Relaxed structures: CdZn4S3Te2

Hydrostatic pressure was applied to CdZn4S3Te2. The atoms and the lattice relaxed at each pressure.

CdZn4S3Te2 (R3m), relaxed in r2SCAN+rVV10+SOC (our DFT code):
{"group": "R3m", "cell": {"a": 4.066, "c": 50.01}, "sites": [["Cd", "3a", 0, 0, 0.2687], ["S", "3a", 0, 0, 0.0859], ["S", "3a", 0, 0, 0.4787], ["S", "3a", 0, 0, 0.9536], ["Te", "3a", 0, 0, 0.2127], ["Te", "3a", 0, 0, 0.687], ["Zn", "3a", 0, 0, 0.1325], ["Zn", "3a", 0, 0, 0.525], ["Zn", "3a", 0, 0, 0.7395], ["Zn", "3a", 0, 0, 0.9996]]}

CdZn4S3Te2 (R3m), relaxed in HSE12s (our DFT code):
{"group": "R3m", "cell": {"a": 4.109, "c": 50.436}, "sites": [["Cd", "3a", 0, 0, 0.2688], ["S", "3a", 0, 0, 0.0859], ["S", "3a", 0, 0, 0.4789], ["S", "3a", 0, 0, 0.9532], ["Te", "3a", 0, 0, 0.213], ["Te", "3a", 0, 0, 0.6867], ["Zn", "3a", 0, 0, 0.1325], ["Zn", "3a", 0, 0, 0.5253], ["Zn", "3a", 0, 0, 0.7394], ["Zn", "3a", 0, 0, 0.9994]]}

CdZn4S3Te2 (R3m), relaxed in WC (SIESTA):
{"group": "R3m", "cell": {"a": 4.086, "c": 50.14}, "sites": [["Cd", "3a", 0, 0, 0.7311], ["S", "3a", 0, 0, 0.0469], ["S", "3a", 0, 0, 0.5215], ["S", "3a", 0, 0, 0.914], ["Te", "3a", 0, 0, 0.3129], ["Te", "3a", 0, 0, 0.787], ["Zn", "3a", 0, 0, 0.0008], ["Zn", "3a", 0, 0, 0.2598], ["Zn", "3a", 0, 0, 0.4752], ["Zn", "3a", 0, 0, 0.8673]]}

CdZn4S3Te2 (R3m), at 1 GPa, relaxed in HSE06 (our DFT code):
{"group": "R3m", "cell": {"a": 4.083, "c": 50.178}, "sites": [["Cd", "3a", 0, 0, 0.7313], ["S", "3a", 0, 0, 0.0467], ["S", "3a", 0, 0, 0.5212], ["S", "3a", 0, 0, 0.9141], ["Te", "3a", 0, 0, 0.3132], ["Te", "3a", 0, 0, 0.7871], ["Zn", "3a", 0, 0, 0.0005], ["Zn", "3a", 0, 0, 0.2605], ["Zn", "3a", 0, 0, 0.4748], ["Zn", "3a", 0, 0, 0.8675]]}

CdZn4S3Te2 (R3m), at 1 GPa, relaxed in PBEsol (our DFT code):
{"group": "R3m", "cell": {"a": 4.032, "c": 49.623}, "sites": [["Cd", "3a", 0, 0, 0.2686], ["S", "3a", 0, 0, 0.0859], ["S", "3a", 0, 0, 0.4787], ["S", "3a", 0, 0, 0.9535], ["Te", "3a", 0, 0, 0.2128], ["Te", "3a", 0, 0, 0.687], ["Zn", "3a", 0, 0, 0.1326], ["Zn", "3a", 0, 0, 0.525], ["Zn", "3a", 0, 0, 0.7396], ["Zn", "3a", 0, 0, 0.9995]]}

CdZn4S3Te2 (R3m), at 1 GPa, relaxed in r2SCAN (our DFT code):
{"group": "R3m", "cell": {"a": 4.065, "c": 49.971}, "sites": [["Cd", "3a", 0, 0, 0.7314], ["S", "3a", 0, 0, 0.0464], ["S", "3a", 0, 0, 0.5213], ["S", "3a", 0, 0, 0.9141], ["Te", "3a", 0, 0, 0.313], ["Te", "3a", 0, 0, 0.7873], ["Zn", "3a", 0, 0, 0.0003], ["Zn", "3a", 0, 0, 0.2605], ["Zn", "3a", 0, 0, 0.475], ["Zn", "3a", 0, 0, 0.8675]]}

CdZn4S3Te2 (R3m), at 1 GPa, relaxed in r2SCAN+rVV10+SOC (our DFT code):
{"group": "R3m", "cell": {"a": 4.044, "c": 49.783}, "sites": [["Cd", "3a", 0, 0, 0.2686], ["S", "3a", 0, 0, 0.0859], ["S", "3a", 0, 0, 0.4786], ["S", "3a", 0, 0, 0.9536], ["Te", "3a", 0, 0, 0.2128], ["Te", "3a", 0, 0, 0.6871], ["Zn", "3a", 0, 0, 0.1325], ["Zn", "3a", 0, 0, 0.5249], ["Zn", "3a", 0, 0, 0.7396], ["Zn", "3a", 0, 0, 0.9996]]}

CdZn4S3Te2 (R3m), at 1 GPa, relaxed in HSE12s (our DFT code):
{"group": "R3m", "cell": {"a": 4.085, "c": 50.189}, "sites": [["Cd", "3a", 0, 0, 0.2688], ["S", "3a", 0, 0, 0.0859], ["S", "3a", 0, 0, 0.4788], ["S", "3a", 0, 0, 0.9532], ["Te", "3a", 0, 0, 0.213], ["Te", "3a", 0, 0, 0.6868], ["Zn", "3a", 0, 0, 0.1325], ["Zn", "3a", 0, 0, 0.5253], ["Zn", "3a", 0, 0, 0.7395], ["Zn", "3a", 0, 0, 0.9994]]}

CdZn4S3Te2 (R3m), at 1 GPa, relaxed in WC (SIESTA):
{"group": "R3m", "cell": {"a": 4.064, "c": 49.929}, "sites": [["Cd", "3a", 0, 0, 0.2688], ["S", "3a", 0, 0, 0.0859], ["S", "3a", 0, 0, 0.4784], ["S", "3a", 0, 0, 0.9531], ["Te", "3a", 0, 0, 0.213], ["Te", "3a", 0, 0, 0.6872], ["Zn", "3a", 0, 0, 0.1326], ["Zn", "3a", 0, 0, 0.5248], ["Zn", "3a", 0, 0, 0.7402], ["Zn", "3a", 0, 0, 0.9992]]}

CdZn4S3Te2 (R3m), at 2 GPa, relaxed in HSE06 (our DFT code):
{"group": "R3m", "cell": {"a": 4.061, "c": 49.948}, "sites": [["Cd", "3a", 0, 0, 0.7313], ["S", "3a", 0, 0, 0.0467], ["S", "3a", 0, 0, 0.5212], ["S", "3a", 0, 0, 0.9141], ["Te", "3a", 0, 0, 0.313], ["Te", "3a", 0, 0, 0.787], ["Zn", "3a", 0, 0, 0.0005], ["Zn", "3a", 0, 0, 0.2605], ["Zn", "3a", 0, 0, 0.4748], ["Zn", "3a", 0, 0, 0.8674]]}

CdZn4S3Te2 (R3m), at 2 GPa, relaxed in PBEsol (our DFT code):
{"group": "R3m", "cell": {"a": 4.011, "c": 49.407}, "sites": [["Cd", "3a", 0, 0, 0.7314], ["S", "3a", 0, 0, 0.0465], ["S", "3a", 0, 0, 0.5214], ["S", "3a", 0, 0, 0.9141], ["Te", "3a", 0, 0, 0.3128], ["Te", "3a", 0, 0, 0.7871], ["Zn", "3a", 0, 0, 0.0004], ["Zn", "3a", 0, 0, 0.2603], ["Zn", "3a", 0, 0, 0.4751], ["Zn", "3a", 0, 0, 0.8674]]}

CdZn4S3Te2 (R3m), at 2 GPa, relaxed in r2SCAN (our DFT code):
{"group": "R3m", "cell": {"a": 4.043, "c": 49.752}, "sites": [["Cd", "3a", 0, 0, 0.2686], ["S", "3a", 0, 0, 0.0859], ["S", "3a", 0, 0, 0.4786], ["S", "3a", 0, 0, 0.9537], ["Te", "3a", 0, 0, 0.2127], ["Te", "3a", 0, 0, 0.6871], ["Zn", "3a", 0, 0, 0.1325], ["Zn", "3a", 0, 0, 0.5249], ["Zn", "3a", 0, 0, 0.7396], ["Zn", "3a", 0, 0, 0.9997]]}

CdZn4S3Te2 (R3m), at 2 GPa, relaxed in r2SCAN+rVV10+SOC (our DFT code):
{"group": "R3m", "cell": {"a": 4.023, "c": 49.574}, "sites": [["Cd", "3a", 0, 0, 0.2685], ["S", "3a", 0, 0, 0.0859], ["S", "3a", 0, 0, 0.4786], ["S", "3a", 0, 0, 0.9537], ["Te", "3a", 0, 0, 0.2128], ["Te", "3a", 0, 0, 0.6872], ["Zn", "3a", 0, 0, 0.1325], ["Zn", "3a", 0, 0, 0.5249], ["Zn", "3a", 0, 0, 0.7397], ["Zn", "3a", 0, 0, 0.9996]]}

CdZn4S3Te2 (R3m), at 2 GPa, relaxed in HSE12s (our DFT code):
{"group": "R3m", "cell": {"a": 4.063, "c": 49.961}, "sites": [["Cd", "3a", 0, 0, 0.7313], ["S", "3a", 0, 0, 0.0468], ["S", "3a", 0, 0, 0.5212], ["S", "3a", 0, 0, 0.9141], ["Te", "3a", 0, 0, 0.3131], ["Te", "3a", 0, 0, 0.787], ["Zn", "3a", 0, 0, 0.0006], ["Zn", "3a", 0, 0, 0.2604], ["Zn", "3a", 0, 0, 0.4748], ["Zn", "3a", 0, 0, 0.8674]]}

CdZn4S3Te2 (R3m), at 2 GPa, relaxed in WC (SIESTA):
{"group": "R3m", "cell": {"a": 4.041, "c": 49.704}, "sites": [["Cd", "3a", 0, 0, 0.2688], ["S", "3a", 0, 0, 0.0859], ["S", "3a", 0, 0, 0.4783], ["S", "3a", 0, 0, 0.9531], ["Te", "3a", 0, 0, 0.213], ["Te", "3a", 0, 0, 0.6873], ["Zn", "3a", 0, 0, 0.1327], ["Zn", "3a", 0, 0, 0.5247], ["Zn", "3a", 0, 0, 0.7403], ["Zn", "3a", 0, 0, 0.9992]]}

CdZn4S3Te2 (R3m), at 4 GPa, relaxed in HSE06 (our DFT code):
{"group": "R3m", "cell": {"a": 4.02, "c": 49.534}, "sites": [["Cd", "3a", 0, 0, 0.7314], ["S", "3a", 0, 0, 0.0466], ["S", "3a", 0, 0, 0.5214], ["S", "3a", 0, 0, 0.9141], ["Te", "3a", 0, 0, 0.3129], ["Te", "3a", 0, 0, 0.787], ["Zn", "3a", 0, 0, 0.0005], ["Zn", "3a", 0, 0, 0.2603], ["Zn", "3a", 0, 0, 0.475], ["Zn", "3a", 0, 0, 0.8674]]}

CdZn4S3Te2 (R3m), at 4 GPa, relaxed in PBEsol (our DFT code):
{"group": "R3m", "cell": {"a": 3.972, "c": 49.022}, "sites": [["Cd", "3a", 0, 0, 0.2685], ["S", "3a", 0, 0, 0.0859], ["S", "3a", 0, 0, 0.4784], ["S", "3a", 0, 0, 0.9536], ["Te", "3a", 0, 0, 0.2129], ["Te", "3a", 0, 0, 0.6874], ["Zn", "3a", 0, 0, 0.1326], ["Zn", "3a", 0, 0, 0.5247], ["Zn", "3a", 0, 0, 0.7399], ["Zn", "3a", 0, 0, 0.9996]]}

CdZn4S3Te2 (R3m), at 4 GPa, relaxed in r2SCAN (our DFT code):
{"group": "R3m", "cell": {"a": 4.003, "c": 49.358}, "sites": [["Cd", "3a", 0, 0, 0.2685], ["S", "3a", 0, 0, 0.0859], ["S", "3a", 0, 0, 0.4785], ["S", "3a", 0, 0, 0.9537], ["Te", "3a", 0, 0, 0.2128], ["Te", "3a", 0, 0, 0.6873], ["Zn", "3a", 0, 0, 0.1325], ["Zn", "3a", 0, 0, 0.5248], ["Zn", "3a", 0, 0, 0.7398], ["Zn", "3a", 0, 0, 0.9997]]}

CdZn4S3Te2 (R3m), at 4 GPa, relaxed in r2SCAN+rVV10+SOC (our DFT code):
{"group": "R3m", "cell": {"a": 3.985, "c": 49.199}, "sites": [["Cd", "3a", 0, 0, 0.2684], ["S", "3a", 0, 0, 0.0859], ["S", "3a", 0, 0, 0.4784], ["S", "3a", 0, 0, 0.9537], ["Te", "3a", 0, 0, 0.2128], ["Te", "3a", 0, 0, 0.6874], ["Zn", "3a", 0, 0, 0.1326], ["Zn", "3a", 0, 0, 0.5247], ["Zn", "3a", 0, 0, 0.7398], ["Zn", "3a", 0, 0, 0.9997]]}

CdZn4S3Te2 (R3m), at 4 GPa, relaxed in HSE12s (our DFT code):
{"group": "R3m", "cell": {"a": 4.022, "c": 49.55}, "sites": [["Cd", "3a", 0, 0, 0.7314], ["S", "3a", 0, 0, 0.0467], ["S", "3a", 0, 0, 0.5214], ["S", "3a", 0, 0, 0.9141], ["Te", "3a", 0, 0, 0.3129], ["Te", "3a", 0, 0, 0.787], ["Zn", "3a", 0, 0, 0.0005], ["Zn", "3a", 0, 0, 0.2603], ["Zn", "3a", 0, 0, 0.475], ["Zn", "3a", 0, 0, 0.8674]]}

CdZn4S3Te2 (R3m), at 4 GPa, relaxed in WC (SIESTA):
{"group": "R3m", "cell": {"a": 4.001, "c": 49.335}, "sites": [["Cd", "3a", 0, 0, 0.7313], ["S", "3a", 0, 0, 0.0469], ["S", "3a", 0, 0, 0.5219], ["S", "3a", 0, 0, 0.9141], ["Te", "3a", 0, 0, 0.3125], ["Te", "3a", 0, 0, 0.7869], ["Zn", "3a", 0, 0, 0.0008], ["Zn", "3a", 0, 0, 0.2595], ["Zn", "3a", 0, 0, 0.4755], ["Zn", "3a", 0, 0, 0.8673]]}
